Relaxed structures: CaF2

One point defect at a time was put into CaF2: F interstitial; N interstitial. The perfect cell has 48 atoms. Its lattice was held, and the atoms relaxed.

A neutral F interstitial in CaF2 (Pnma), 48-atom cell, spin-polarized, relaxed in HSE06:
49
Lattice="-5.969 0 7.0113 5.969 0 7.0113 5.969 7.1921 0" pbc="T T T"
F 2.856 4.443 1.178
F -0.047 0.975 2.441
Ca 1.531 2.69 2.754
Ca 7.435 6.293 2.769
F 3.921 6.293 2.867
F 3.889 2.68 3.033
F 2.153 0.921 4.085
F 2.133 4.459 4.092
Ca -1.411 0.952 4.253
Ca 4.558 4.442 4.253
F 0.122 2.717 4.715
F 6.091 2.677 4.715
F 6.192 6.293 4.698
F 3.542 6.293 5.111
F 9.066 6.293 5.847
F 3.027 2.704 5.945
Ca 1.475 0.895 6.262
Ca -4.57 0.987 6.347
Ca 1.399 4.407 6.347
Ca 7.444 4.499 6.262
F -0.897 0.844 6.542
F 5.06 0.935 6.507
F -0.909 4.46 6.507
F 5.072 4.55 6.542
F 2.78 6.293 6.757
F 0.742 2.616 7.582
F 6.711 2.778 7.582
F 0.644 6.293 7.648
F 6.948 6.293 7.594
Ca 10.351 6.293 7.713
Ca -1.559 2.678 7.798
Ca 4.41 2.716 7.798
Ca 4.717 6.293 7.985
F 2.856 0.951 8.189
F -3.246 1.108 8.303
F 2.723 4.286 8.303
F -0.127 0.761 9.425
F 5.842 4.633 9.425
F -0.047 4.419 9.452
Ca 1.531 2.704 9.765
Ca 7.543 6.293 9.877
F 3.889 2.714 10.045
F 3.773 6.293 10.021
F 2.133 0.935 11.104
F 2.153 4.473 11.096
Ca -1.504 0.878 11.311
Ca 4.465 4.516 11.311
F 6.085 6.293 11.743
F 3.027 2.69 12.956

A neutral F interstitial in CaF2 (Pnma), 48-atom cell, spin-polarized, relaxed in PBEsol:
49
Lattice="-5.904 0 6.952 5.904 0 6.952 5.904 7.1287 0" pbc="T T T"
F 2.822 4.412 1.176
F -0.066 0.965 2.406
Ca 1.509 2.666 2.722
Ca 7.353 6.238 2.743
F 3.885 6.238 2.856
F 3.845 2.653 3.011
F 2.121 0.913 4.042
F 2.105 4.407 4.048
Ca -1.399 0.951 4.233
Ca 4.505 4.395 4.233
F 0.128 2.689 4.689
F 6.032 2.658 4.689
F 6.135 6.238 4.676
F 3.483 6.238 5.017
F 8.975 6.238 5.781
F 3.014 2.672 5.881
Ca 1.453 0.886 6.2
Ca 7.357 4.461 6.2
Ca -4.506 0.969 6.279
Ca 1.398 4.377 6.279
F -0.894 0.834 6.492
F 5.012 0.922 6.458
F -0.892 4.425 6.458
F 5.01 4.512 6.492
F 2.736 6.238 6.729
F 0.745 2.596 7.51
F 6.649 2.751 7.51
F 6.874 6.238 7.53
F 0.637 6.238 7.587
Ca 10.233 6.238 7.648
Ca -1.535 2.659 7.742
Ca 4.369 2.688 7.742
Ca 4.655 6.238 7.923
F 2.822 0.934 8.128
F -3.21 1.098 8.242
F 2.694 4.249 8.242
F -0.128 0.763 9.342
F 5.776 4.584 9.342
F -0.066 4.381 9.358
Ca 1.509 2.68 9.674
Ca 7.456 6.238 9.794
F 3.734 6.238 9.949
F 3.845 2.693 9.963
F 2.105 0.939 11
F 2.121 4.434 10.994
Ca -1.49 0.873 11.226
Ca 4.414 4.474 11.226
F 6.03 6.238 11.653
F 3.014 2.674 12.833

A neutral F interstitial in CaF2 (Pnma), 48-atom cell, spin-polarized, relaxed in r2SCAN:
49
Lattice="-5.9213 0 6.98 5.9213 0 6.98 5.9213 7.1457 0" pbc="T T T"
F 2.817 4.421 1.195
F -0.081 0.977 2.397
Ca 1.515 2.681 2.724
Ca 7.379 6.252 2.74
F 3.903 6.252 2.877
F 3.852 2.656 3.028
F 2.116 0.914 4.049
F 2.12 4.424 4.063
Ca -1.403 0.956 4.251
Ca 4.518 4.403 4.251
F 0.136 2.7 4.715
F 6.057 2.66 4.715
F 6.152 6.252 4.691
F 3.498 6.252 5.062
F 9.005 6.252 5.801
F 3.038 2.675 5.894
Ca 1.452 0.887 6.216
Ca 7.373 4.472 6.216
Ca -4.525 0.969 6.292
Ca 1.397 4.39 6.292
F -0.899 0.834 6.52
F 5.02 0.924 6.494
F -0.901 4.436 6.494
F 5.023 4.525 6.52
F 2.746 6.252 6.748
F 0.755 2.603 7.53
F 6.676 2.756 7.53
F 0.641 6.252 7.607
F 6.89 6.252 7.556
Ca 10.267 6.252 7.695
Ca -1.531 2.663 7.785
Ca 4.391 2.696 7.785
Ca 4.661 6.252 7.965
F 2.817 0.938 8.175
F -3.215 1.085 8.277
F 2.706 4.274 8.277
F -0.131 0.777 9.378
F -0.081 4.382 9.377
F 5.791 4.582 9.378
Ca 1.515 2.678 9.704
Ca 7.487 6.252 9.817
F 3.852 2.704 10.008
F 3.751 6.252 10.002
F 2.12 0.935 11.043
F 2.116 4.445 11.029
Ca -1.504 0.877 11.286
Ca 4.417 4.483 11.286
F 6.062 6.252 11.709
F 3.038 2.685 12.874

A neutral N interstitial in CaF2 (Pnma), 48-atom cell, spin-polarized, relaxed in HSE06:
49
Lattice="-5.969 0 7.0113 5.969 0 7.0113 5.969 7.1921 0" pbc="T T T"
F 2.945 4.492 1.114
F -0.224 0.899 2.391
Ca 1.385 2.761 2.827
Ca 7.354 6.23 2.827
F 3.787 2.69 2.945
F 3.828 6.262 2.973
F 2.086 4.519 4.032
F 2.044 0.899 4.161
Ca -1.484 0.899 4.303
Ca 4.434 4.482 4.304
F 0.045 2.778 4.632
F 6.014 6.212 4.632
F 3.239 6.126 5.788
F 3.117 2.754 5.854
F 9.086 6.236 5.854
Ca 1.572 0.899 6.328
Ca 1.564 4.534 6.279
Ca 7.533 4.457 6.279
F -0.678 0.899 6.425
F 4.98 0.899 6.472
F 5.223 4.417 6.478
F -0.746 4.573 6.478
F 0.937 2.729 7.549
F 6.822 2.664 7.546
F 0.853 6.326 7.546
F 6.906 6.261 7.549
N -2.906 0.899 7.604
Ca -1.35 2.78 7.74
Ca 4.619 6.21 7.74
Ca 4.476 2.694 7.793
Ca 10.445 6.296 7.793
F 2.945 4.498 8.125
F 2.873 0.899 8.207
F -3.667 0.899 8.788
F -0.069 0.899 9.359
F -0.124 4.431 9.37
F 5.845 4.559 9.37
Ca 1.518 2.671 9.766
Ca 7.487 6.319 9.766
F 3.828 2.728 9.985
F 3.787 6.3 9.956
F 2.198 0.899 11.046
F 2.086 4.471 11.044
Ca -1.57 0.899 11.209
Ca 4.434 4.508 11.315
F 0.113 2.57 11.646
F 6.082 6.42 11.646
F 3.239 2.864 12.799
Ca 1.247 0.899 13.08

A neutral N interstitial in CaF2 (Pnma), 48-atom cell, spin-polarized, relaxed in PBEsol:
49
Lattice="-5.904 0 6.952 5.904 0 6.952 5.904 7.1287 0" pbc="T T T"
F 2.897 4.457 1.119
F -0.225 0.891 2.364
Ca 1.369 2.744 2.797
Ca 7.273 6.166 2.797
F 3.742 2.666 2.921
F 3.798 6.206 2.959
F 2.07 4.486 3.998
F 2.014 0.891 4.111
Ca -1.467 0.891 4.276
Ca 4.39 4.435 4.273
F 6.016 2.561 4.596
F 0.059 2.761 4.611
F 5.963 6.15 4.611
F 3.197 6.095 5.74
F 3.091 2.727 5.793
F 8.995 6.184 5.793
Ca 7.445 4.416 6.219
Ca 1.541 4.495 6.219
Ca 1.56 0.891 6.265
F -0.668 0.891 6.374
F 4.922 0.891 6.419
F 5.154 4.38 6.43
F -0.75 4.53 6.43
N -2.864 0.891 7.518
F 6.749 2.638 7.48
F 0.931 2.704 7.478
F 6.835 6.207 7.478
F 0.845 6.273 7.48
Ca -1.336 2.748 7.687
Ca 4.429 2.67 7.736
Ca 4.568 6.163 7.687
Ca 10.333 6.241 7.736
F 2.897 4.454 8.071
F 2.837 0.891 8.151
F -3.627 0.891 8.715
F -0.08 0.891 9.272
F -0.129 4.391 9.282
F 5.775 4.52 9.282
Ca 1.507 2.648 9.672
Ca 7.411 6.262 9.672
F 3.798 2.705 9.911
F 3.742 6.245 9.873
F 2.171 0.891 10.937
F 2.07 4.425 10.95
Ca -1.555 0.891 11.122
Ca 4.39 4.476 11.225
F 6.016 6.35 11.548
F 3.197 2.816 12.692
Ca 1.242 0.891 12.96

A neutral N interstitial in CaF2 (Pnma), 48-atom cell, spin-polarized, relaxed in r2SCAN:
49
Lattice="-5.9213 0 6.98 5.9213 0 6.98 5.9213 7.1457 0" pbc="T T T"
F 2.892 4.473 1.133
F -0.24 0.893 2.363
Ca 1.377 2.752 2.8
Ca 7.298 6.181 2.8
F 3.751 2.669 2.934
F 3.818 6.222 2.981
F 2.078 4.497 4.005
F 2.013 0.893 4.123
Ca -1.475 0.893 4.306
Ca 4.402 4.441 4.298
F 6.04 2.576 4.617
F 0.076 2.772 4.645
F 5.997 6.16 4.645
F 3.109 2.729 5.806
F 3.209 6.112 5.756
F 9.03 6.203 5.806
Ca 7.458 4.429 6.228
Ca 1.537 4.503 6.228
Ca 1.559 0.893 6.28
F -0.677 0.893 6.411
F 4.943 0.893 6.449
F 5.162 4.389 6.464
F -0.759 4.543 6.464
F 6.774 2.646 7.503
F 0.934 2.71 7.5
F 6.856 6.222 7.5
F 0.853 6.286 7.503
N -2.871 0.893 7.565
Ca -1.337 2.759 7.73
Ca 4.585 6.173 7.73
Ca 4.449 2.672 7.778
Ca 10.37 6.26 7.778
F 2.892 4.459 8.113
F 2.837 0.893 8.191
F -3.664 0.893 8.75
F -0.084 0.893 9.305
F -0.138 4.402 9.31
F 5.783 4.53 9.31
Ca 1.521 2.656 9.698
Ca 7.442 6.276 9.698
F 3.751 6.263 9.914
F 3.818 2.71 9.961
F 2.174 0.893 10.975
F 2.078 4.435 10.985
Ca -1.565 0.893 11.18
Ca 4.402 4.491 11.278
F 6.04 6.356 11.597
F 3.209 2.82 12.736
Ca 1.254 0.893 13.009
